Relaxed structures: DyTlSe2

In DyTlSe2, every Tl atom was replaced by Rb, Ag, In or Cs. Each began in the structure of DyTlSe2, and the atoms and the lattice relaxed within its symmetry.

DyTlSe2 (R-3m), spin-polarized, relaxed in PBEsol:
{"group": "R-3m", "cell": {"a": 4.113, "c": 22.664}, "sites": [["Dy", "3b", 0, 0, 0.5], ["Se", "6c", 0, 0, 0.2362], ["Tl", "3a", 0, 0, 0]]}

DyCsSe2 (R-3m), held on the lattice of DyTlSe2, spin-polarized, relaxed in PBEsol:
{"group": "R-3m", "cell": {"a": 4.113, "c": 22.664}, "sites": [["Cs", "3a", 0, 0, 0], ["Dy", "3b", 0, 0, 0.5], ["Se", "6c", 0, 0, 0.2311]]}
